Relaxed structures: Ba2FeNbO6

Biaxial strain was applied to Ba2FeNbO6 in the (001) plane. Positive strain is tensile. The atoms and the rest of the lattice relaxed, so that the only stress is the imposed one.

Ba2FeNbO6 (P4/mmm), -0.75% biaxial strain in the (001) plane, spin-polarized, relaxed in PBEsol (VASP):
{"group": "P4/mmm", "cell": {"a": 3.963, "c": 8.326}, "sites": [["Ba", "2h", 0.5, 0.5, 0.2298], ["Fe", "1a", 0, 0, 0], ["Nb", "1b", 0, 0, 0.5], ["O", "2e", 0, 0.5, 0.5], ["O", "2f", 0, 0.5, 0], ["O", "2g", 0, 0, 0.2637]]}

Ba2FeNbO6 (P4/mmm), +0.75% biaxial strain in the (001) plane, spin-polarized, relaxed in PBEsol (VASP):
{"group": "P4/mmm", "cell": {"a": 4.023, "c": 8.2}, "sites": [["Ba", "2h", 0.5, 0.5, 0.2298], ["Fe", "1a", 0, 0, 0], ["Nb", "1b", 0, 0, 0.5], ["O", "2e", 0, 0.5, 0.5], ["O", "2f", 0, 0.5, 0], ["O", "2g", 0, 0, 0.2615]]}

Ba2FeNbO6 (P4/mmm), +1.5% biaxial strain in the (001) plane, other dimensions held, spin-polarized, relaxed in PBEsol (VASP):
{"group": "P4/mmm", "cell": {"a": 4.053, "c": 8.261}, "sites": [["Ba", "2h", 0.5, 0.5, 0.2297], ["Fe", "1a", 0, 0, 0], ["Nb", "1b", 0, 0, 0.5], ["O", "2e", 0, 0.5, 0.5], ["O", "2f", 0, 0.5, 0], ["O", "2g", 0, 0, 0.263]]}
